Relaxed structures: La2O3

The crystal structure of La2O3 was changed from Ia-3 to Pnma, R-3c or Pbcn. The composition was held, and the atoms and the lattice relaxed within each structure's symmetry.

La2O3 (Pnma), relaxed in PBE (Quantum ESPRESSO):
{"group": "Pnma", "cell": {"a": 6.345, "b": 3.616, "c": 14.094}, "sites": [["La", "4c", 0.2142, 0.25, 0.1958], ["La", "4c", 0.2455, 0.25, 0.9404], ["O", "4c", 0.0569, 0.25, 0.3785], ["O", "4c", 0.1089, 0.25, 0.7797], ["O", "4c", 0.153, 0.75, 0.0595]]}

La2O3 (R-3c), relaxed in PBE (Quantum ESPRESSO):
{"group": "R-3c", "cell": {"a": 6.261, "c": 15.82}, "sites": [["La", "12c", 0, 0, 0.1384], ["O", "18e", 0, 0.2868, 0.25]]}

La2O3 (Pbcn), relaxed in PBE (Quantum ESPRESSO):
{"group": "Pbcn", "cell": {"a": 8.963, "b": 6.211, "c": 6.275}, "sites": [["La", "8d", 0.1166, 0.248, 0.5251], ["O", "4c", 0, 0.0389, 0.25], ["O", "8d", 0.146, 0.3914, 0.8974]]}
